Relaxed structures: Ba2Zn2AsSbF2

In Ba2Zn2AsSbF2, one Zn atom in 8 was replaced by Ga or Au. All runs used one cell of 32 atoms, in which the atoms and the lattice relaxed.

Ba2Zn2AsSbF2 (P4mm), relaxed in r2SCAN+SOC:
{"group": "P4mm", "cell": {"a": 4.341, "c": 9.684}, "sites": [["As", "1a", 0, 0, 0.8296], ["Ba", "1a", 0, 0, 0.3152], ["Ba", "1b", 0.5, 0.5, 0.0028], ["F", "2c", 0, 0.5, 0.1608], ["Sb", "1b", 0.5, 0.5, 0.5099], ["Zn", "2c", 0, 0.5, 0.6789]]}

Ga substituting for Zn in Ba2Zn2AsSbF2 (P4mm), 1 in 8, relaxed in r2SCAN:
32
Lattice="0 -8.7869 0 -8.765 0 0 4.3825 -4.3934 -9.5342" pbc="T T T"
Ba -4.383 -8.787 -9.511
Ba 0 -8.787 -9.511
Ba -4.384 -4.393 -9.512
Ba 0.001 -4.393 -9.512
F -4.378 -10.982 -8.002
F -0.004 -10.982 -8.002
F -2.191 -8.787 -7.994
F 2.191 -8.787 -7.986
F -4.378 -6.592 -8.002
F -0.004 -6.592 -8.002
F -2.191 -4.393 -8.013
F 2.191 -4.393 -8.002
Ba -2.191 -10.99 -6.532
Ba 2.191 -10.987 -6.536
Ba -2.191 -6.584 -6.532
Ba 2.191 -6.587 -6.536
Sb -4.38 -4.393 -4.699
Sb -0.002 -4.393 -4.699
Sb -4.369 -8.787 -4.638
Sb -0.014 -8.787 -4.638
Zn -4.337 -6.546 -3.063
Zn -0.046 -6.546 -3.063
Zn -6.574 -4.393 -3.079
Zn -2.191 -4.393 -3.078
Zn -4.337 -2.241 -3.063
Zn -0.046 -2.241 -3.063
Ga -6.574 -8.787 -3.038
Zn -2.191 -8.787 -3.014
As -6.574 -6.575 -1.66
As -6.574 -2.212 -1.66
As -2.191 -6.58 -1.6
As -2.191 -2.207 -1.6

Ga substituting for Zn in Ba2Zn2AsSbF2 (P4mm), 1 in 8, relaxed in PBEsol:
32
Lattice="0 -8.696 0 -8.6778 0 0 4.3389 -4.348 -9.37" pbc="T T T"
Ba -4.339 -8.696 -9.36
Ba 0 -8.696 -9.36
Ba -4.341 -4.348 -9.361
Ba 0.002 -4.348 -9.361
F -4.335 -10.868 -7.864
F -0.004 -10.868 -7.864
F -2.169 -8.696 -7.858
F -4.335 -6.524 -7.864
F -0.004 -6.524 -7.864
F -2.169 -4.348 -7.877
F 2.169 -4.348 -7.864
F 2.169 -8.696 -7.848
Ba -2.169 -10.877 -6.412
Ba 2.169 -10.873 -6.415
Ba -2.169 -6.515 -6.412
Ba 2.169 -6.519 -6.415
Sb -4.319 -8.696 -4.589
Sb -0.02 -8.696 -4.589
Sb -4.335 -4.348 -4.648
Sb -0.004 -4.348 -4.648
Ga -6.508 -8.696 -2.988
Zn -2.169 -8.696 -2.952
Zn -4.295 -6.479 -3.007
Zn -0.044 -6.479 -3.007
Zn -6.508 -4.348 -3.032
Zn -2.169 -4.348 -3.019
Zn -4.295 -2.217 -3.007
Zn -0.044 -2.217 -3.007
As -6.508 -6.504 -1.6
As -6.508 -2.192 -1.6
As -2.169 -6.511 -1.539
As -2.169 -2.185 -1.539

Ga substituting for Zn in Ba2Zn2AsSbF2 (P4mm), 1 in 8, relaxed in r2SCAN+SOC:
32
Lattice="0 -8.7874 0 -8.7636 0 0 4.3818 -4.3937 -9.5337" pbc="T T T"
Ba -4.382 -8.787 -9.51
Ba 0 -8.787 -9.51
Ba -4.383 -4.394 -9.511
Ba 0.001 -4.394 -9.511
F -4.378 -10.982 -8.001
F -0.004 -10.982 -8.001
F -2.191 -8.787 -7.992
F 2.191 -8.787 -7.986
F -4.378 -6.592 -8.001
F -0.004 -6.592 -8.001
F -2.191 -4.394 -8.012
F 2.191 -4.394 -8.001
Ba -2.191 -10.991 -6.53
Ba 2.191 -10.988 -6.535
Ba -2.191 -6.584 -6.53
Ba 2.191 -6.587 -6.535
Sb -4.379 -4.394 -4.699
Sb -0.002 -4.394 -4.699
Sb -4.368 -8.787 -4.639
Sb -0.014 -8.787 -4.639
Zn -4.337 -6.547 -3.063
Zn -0.045 -6.547 -3.063
Zn -6.573 -4.394 -3.079
Zn -2.191 -4.394 -3.078
Zn -4.337 -2.241 -3.063
Zn -0.045 -2.241 -3.063
Ga -6.573 -8.787 -3.038
Zn -2.191 -8.787 -3.015
As -6.573 -6.575 -1.66
As -6.573 -2.213 -1.66
As -2.191 -6.581 -1.6
As -2.191 -2.207 -1.6

Au substituting for Zn in Ba2Zn2AsSbF2 (P4mm), 1 in 8, relaxed in r2SCAN:
32
Lattice="0 -8.6824 0 -8.6046 0 0 4.3023 -4.3412 -9.7827" pbc="T T T"
Ba -4.316 -8.682 -9.733
Ba 0.013 -8.682 -9.733
F -4.313 -10.866 -8.22
F 0.011 -10.866 -8.22
F -2.151 -8.682 -8.195
F 2.151 -8.682 -8.181
F -4.313 -6.499 -8.22
F 0.011 -6.499 -8.22
F -2.151 -4.341 -8.241
F 2.151 -4.341 -8.217
Ba -2.151 -10.88 -6.739
Ba 2.151 -10.869 -6.695
Ba -2.151 -6.485 -6.739
Ba 2.151 -6.496 -6.695
Sb -4.254 -8.682 -4.845
Sb -0.048 -8.682 -4.845
Sb -4.318 -4.341 -4.768
Sb 0.016 -4.341 -4.768
Zn -2.151 -4.341 -3.158
Au -6.453 -8.682 -3.106
Zn -2.151 -8.682 -3.137
Zn -4.364 -6.549 -3.137
Zn 0.062 -6.549 -3.137
Zn -6.453 -4.341 -3.075
Zn -4.364 -2.133 -3.137
Zn 0.062 -2.133 -3.137
As -2.151 -6.518 -1.702
As -2.151 -2.165 -1.702
As -6.453 -6.438 -1.596
As -6.453 -2.245 -1.596
Ba -4.301 -8.682 -0.005
Ba -0.001 -8.682 -0.005

Au substituting for Zn in Ba2Zn2AsSbF2 (P4mm), 1 in 8, relaxed in PBEsol:
32
Lattice="0 -8.5933 0 -8.5299 0 0 4.2649 -4.2966 -9.6068" pbc="T T T"
Ba 0.016 -8.593 -9.576
Ba 4.249 -8.593 -9.576
F -4.277 -10.753 -8.073
F 0.012 -10.753 -8.073
F -2.132 -8.593 -8.056
F -4.277 -6.434 -8.073
F 0.012 -6.434 -8.073
F -2.132 -4.297 -8.097
F 2.132 -4.297 -8.065
F 2.132 -8.593 -8.036
Ba -2.132 -10.766 -6.614
Ba 2.132 -10.755 -6.563
Ba -2.132 -6.42 -6.614
Ba 2.132 -6.431 -6.563
Sb -4.221 -8.593 -4.784
Sb -0.044 -8.593 -4.784
Sb -4.276 -4.297 -4.708
Sb 0.011 -4.297 -4.708
Zn -2.132 -8.593 -3.08
Zn -4.318 -6.481 -3.075
Zn 0.054 -6.481 -3.075
Zn -2.132 -4.297 -3.087
Zn -4.318 -2.112 -3.075
Zn 0.054 -2.112 -3.075
Au -6.397 -8.593 -3.045
Zn -6.397 -4.297 -3.027
As -2.132 -6.451 -1.64
As -2.132 -2.142 -1.64
As -6.397 -6.38 -1.546
As -6.397 -2.213 -1.546
Ba -4.261 -8.593 -0.016
Ba -0.004 -8.593 -0.016

Au substituting for Zn in Ba2Zn2AsSbF2 (P4mm), 1 in 8, relaxed in r2SCAN+SOC:
32
Lattice="0 -8.6676 0 -8.6165 0 0 4.3082 -4.3338 -9.7817" pbc="T T T"
Ba -4.325 -8.668 -9.733
Ba 0.016 -8.668 -9.733
F -4.319 -10.847 -8.218
F 0.011 -10.847 -8.218
F -2.154 -8.668 -8.2
F 2.154 -8.668 -8.183
F -4.319 -6.489 -8.218
F 0.011 -6.489 -8.218
F -2.154 -4.334 -8.243
F 2.154 -4.334 -8.216
Ba -2.154 -10.858 -6.738
Ba 2.154 -10.849 -6.692
Ba -2.154 -6.477 -6.738
Ba 2.154 -6.486 -6.692
Sb -4.269 -8.668 -4.843
Sb -0.04 -8.668 -4.843
Sb -4.319 -4.334 -4.768
Sb 0.011 -4.334 -4.768
Zn -2.154 -8.668 -3.151
Zn -2.154 -4.334 -3.151
Au -6.462 -8.668 -3.091
Zn -4.37 -6.54 -3.133
Zn 0.061 -6.54 -3.133
Zn -6.462 -4.334 -3.087
Zn -4.37 -2.128 -3.133
Zn 0.061 -2.128 -3.133
As -2.154 -6.509 -1.703
As -2.154 -2.159 -1.703
As -6.462 -6.426 -1.601
As -6.462 -2.241 -1.601
Ba -4.306 -8.668 -0.003
Ba -0.003 -8.668 -0.003
